Relaxed structures: CdInGaSe4

In CdInGaSe4, one Ga atom in 5 was replaced by Zn, Sn or Pb. All runs used one cell of 35 atoms, in which the atoms and the lattice relaxed.

Zn substituting for Ga in CdInGaSe4 (I-4), 1 in 5, relaxed in PBE:
{"group": "I-4", "cell": {"a": 13.083, "c": 11.557}, "sites": [["Cd", "2a", 0, 0, 0], ["Cd", "8g", 0.0986, 0.2992, 0.4973], ["Ga", "8g", 0.1008, 0.3, 0.9992], ["In", "2c", 0, 0.5, 0.25], ["In", "8g", 0.102, 0.8016, 0.7491], ["Se", "8g", 0.0334, 0.1456, 0.3674], ["Se", "8g", 0.0429, 0.6668, 0.1307], ["Se", "8g", 0.056, 0.6336, 0.6316], ["Se", "8g", 0.0659, 0.1561, 0.8684], ["Se", "8g", 0.2329, 0.7455, 0.3708], ["Zn", "2b", 0, 0, 0.5]]}

Sn substituting for Ga in CdInGaSe4 (I-4), 1 in 5, spin-polarized, relaxed in PBE:
{"group": "I-4", "cell": {"a": 13.191, "c": 11.684}, "sites": [["Cd", "2a", 0, 0, 0], ["Cd", "8g", 0.0988, 0.3043, 0.4954], ["Ga", "8g", 0.1027, 0.3001, 0.9985], ["In", "2c", 0, 0.5, 0.25], ["In", "8g", 0.1035, 0.7954, 0.7556], ["Se", "8g", 0.0373, 0.1557, 0.3538], ["Se", "8g", 0.0387, 0.6656, 0.1304], ["Se", "8g", 0.0564, 0.6351, 0.6304], ["Se", "8g", 0.0632, 0.1575, 0.8702], ["Se", "8g", 0.2326, 0.7487, 0.3754], ["Sn", "2b", 0, 0, 0.5]]}

Pb substituting for Ga in CdInGaSe4 (I-4), 1 in 5, spin-polarized, relaxed in PBE:
{"group": "I-4", "cell": {"a": 13.209, "c": 11.712}, "sites": [["Cd", "2a", 0, 0, 0], ["Cd", "8g", 0.098, 0.3045, 0.493], ["Ga", "8g", 0.1037, 0.3003, 0.9975], ["In", "2c", 0, 0.5, 0.25], ["In", "8g", 0.1053, 0.7951, 0.7568], ["Pb", "2b", 0, 0, 0.5], ["Se", "8g", 0.037, 0.6651, 0.1296], ["Se", "8g", 0.0373, 0.161, 0.347], ["Se", "8g", 0.0563, 0.6362, 0.6305], ["Se", "8g", 0.0619, 0.1579, 0.8705], ["Se", "8g", 0.2323, 0.7503, 0.378]]}
